Relaxed structures: V3Mo2Pd

One point defect at a time was put into V3Mo2Pd: Mo-on-V antisite (next to 8 Mo and 6 V); Mo-on-V antisite (next to 4 Mo, 4 Pd and 6 V); Pd vacancy. The perfect cell has 24 atoms. Its lattice was held, and the atoms relaxed.

V3Mo2Pd (P4/mmm), relaxed in PBEsol:
{"group": "P4/mmm", "cell": {"a": 3.06, "c": 9.004}, "sites": [["Mo", "2h", 0.5, 0.5, 0.1698], ["Pd", "1d", 0.5, 0.5, 0.5], ["V", "1a", 0, 0, 0], ["V", "2g", 0, 0, 0.3225]]}

V3Mo2Pd (P4/mmm), relaxed in r2SCAN+SOC:
{"group": "P4/mmm", "cell": {"a": 3.079, "c": 9.081}, "sites": [["Mo", "2h", 0.5, 0.5, 0.1699], ["Pd", "1d", 0.5, 0.5, 0.5], ["V", "1a", 0, 0, 0], ["V", "2g", 0, 0, 0.3226]]}

A neutral Mo-on-V antisite (next to 8 Mo and 6 V) in V3Mo2Pd (P4/mmm), 24-atom cell, relaxed in r2SCAN:
{"group": "I4/mmm", "cell": {"a": 6.157, "c": 18.16}, "sites": [["Mo", "2a", 0, 0, 0], ["Mo", "16m", 0.2489, 0.2489, 0.4144], ["Pd", "8f", 0.25, 0.25, 0.25], ["V", "2b", 0, 0, 0.5], ["V", "4c", 0, 0.5, 0], ["V", "4e", 0, 0, 0.163], ["V", "4e", 0, 0, 0.338], ["V", "8g", 0, 0.5, 0.1619]]}

A neutral Mo-on-V antisite (next to 8 Mo and 6 V) in V3Mo2Pd (P4/mmm), 24-atom cell, relaxed in PBEsol:
{"group": "I4/mmm", "cell": {"a": 6.121, "c": 18.007}, "sites": [["Mo", "2a", 0, 0, 0], ["Mo", "16m", 0.2488, 0.2488, 0.4144], ["Pd", "8f", 0.25, 0.25, 0.25], ["V", "2b", 0, 0, 0.5], ["V", "4c", 0, 0.5, 0], ["V", "4e", 0, 0, 0.1629], ["V", "4e", 0, 0, 0.3379], ["V", "8g", 0, 0.5, 0.1619]]}

A neutral Mo-on-V antisite (next to 8 Mo and 6 V) in V3Mo2Pd (P4/mmm), 24-atom cell, relaxed in r2SCAN+SOC:
{"group": "I4/mmm", "cell": {"a": 6.157, "c": 18.162}, "sites": [["Mo", "2a", 0, 0, 0], ["Mo", "16m", 0.2489, 0.2489, 0.4144], ["Pd", "8f", 0.25, 0.25, 0.25], ["V", "2b", 0, 0, 0.5], ["V", "4c", 0, 0.5, 0], ["V", "4e", 0, 0, 0.163], ["V", "4e", 0, 0, 0.3379], ["V", "8g", 0, 0.5, 0.1619]]}

A neutral Mo-on-V antisite (next to 4 Mo, 4 Pd and 6 V) in V3Mo2Pd (P4/mmm), 24-atom cell, relaxed in r2SCAN:
{"group": "I4mm", "cell": {"a": 6.157, "c": 18.16}, "sites": [["Mo", "2a", 0, 0, 0.1658], ["Mo", "8c", 0.2491, 0.2491, 0.5843], ["Mo", "8c", 0.2495, 0.2495, 0.415], ["Pd", "8c", 0.2331, 0.2331, 0.7507], ["V", "2a", 0, 0, 0.0017], ["V", "2a", 0, 0, 0.3333], ["V", "2a", 0, 0, 0.497], ["V", "2a", 0, 0, 0.6575], ["V", "2a", 0, 0, 0.8433], ["V", "4b", 0, 0.5, 0.1624], ["V", "4b", 0, 0.5, 0.3382], ["V", "4b", 0, 0.5, 0.4999]]}

A neutral Mo-on-V antisite (next to 4 Mo, 4 Pd and 6 V) in V3Mo2Pd (P4/mmm), 24-atom cell, relaxed in PBEsol:
{"group": "I4mm", "cell": {"a": 6.121, "c": 18.007}, "sites": [["Mo", "2a", 0, 0, 0.1669], ["Mo", "8c", 0.249, 0.249, 0.5843], ["Mo", "8c", 0.2494, 0.2494, 0.4151], ["Pd", "8c", 0.2325, 0.2325, 0.7507], ["V", "2a", 0, 0, 0.0022], ["V", "2a", 0, 0, 0.3323], ["V", "2a", 0, 0, 0.4967], ["V", "2a", 0, 0, 0.6568], ["V", "2a", 0, 0, 0.844], ["V", "4b", 0, 0.5, 0.1625], ["V", "4b", 0, 0.5, 0.3381], ["V", "4b", 0, 0.5, 0.4999]]}

A neutral Mo-on-V antisite (next to 4 Mo, 4 Pd and 6 V) in V3Mo2Pd (P4/mmm), 24-atom cell, relaxed in r2SCAN+SOC:
{"group": "I4mm", "cell": {"a": 6.157, "c": 18.162}, "sites": [["Mo", "2a", 0, 0, 0.1658], ["Mo", "8c", 0.2491, 0.2491, 0.5843], ["Mo", "8c", 0.2495, 0.2495, 0.4151], ["Pd", "8c", 0.2332, 0.2332, 0.7508], ["V", "2a", 0, 0, 0.0016], ["V", "2a", 0, 0, 0.3333], ["V", "2a", 0, 0, 0.4971], ["V", "2a", 0, 0, 0.6575], ["V", "2a", 0, 0, 0.8433], ["V", "4b", 0, 0.5, 0.1624], ["V", "4b", 0, 0.5, 0.3381], ["V", "4b", 0, 0.5, 0.4998]]}

A neutral Pd vacancy in V3Mo2Pd (P4/mmm), 24-atom cell, relaxed in r2SCAN:
{"group": "I4/mmm", "cell": {"a": 6.157, "c": 18.16}, "sites": [["Mo", "4e", 0, 0, 0.1635], ["Mo", "4e", 0, 0, 0.3346], ["Mo", "8g", 0, 0.5, 0.1646], ["Pd", "2a", 0, 0, 0], ["Pd", "4c", 0, 0.5, 0], ["V", "8f", 0.25, 0.25, 0.25], ["V", "16m", 0.2431, 0.2431, 0.413]]}

A neutral Pd vacancy in V3Mo2Pd (P4/mmm), 24-atom cell, relaxed in PBEsol:
{"group": "I4/mmm", "cell": {"a": 6.121, "c": 18.007}, "sites": [["Mo", "4e", 0, 0, 0.1629], ["Mo", "4e", 0, 0, 0.3342], ["Mo", "8g", 0, 0.5, 0.1646], ["Pd", "2a", 0, 0, 0], ["Pd", "4c", 0, 0.5, 0], ["V", "8f", 0.25, 0.25, 0.25], ["V", "16m", 0.2429, 0.2429, 0.4132]]}

A neutral Pd vacancy in V3Mo2Pd (P4/mmm), 24-atom cell, relaxed in r2SCAN+SOC:
{"group": "I4/mmm", "cell": {"a": 6.157, "c": 18.162}, "sites": [["Mo", "4e", 0, 0, 0.1635], ["Mo", "4e", 0, 0, 0.3345], ["Mo", "8g", 0, 0.5, 0.1646], ["Pd", "2a", 0, 0, 0], ["Pd", "4c", 0, 0.5, 0], ["V", "8f", 0.25, 0.25, 0.25], ["V", "16m", 0.2431, 0.2431, 0.4131]]}
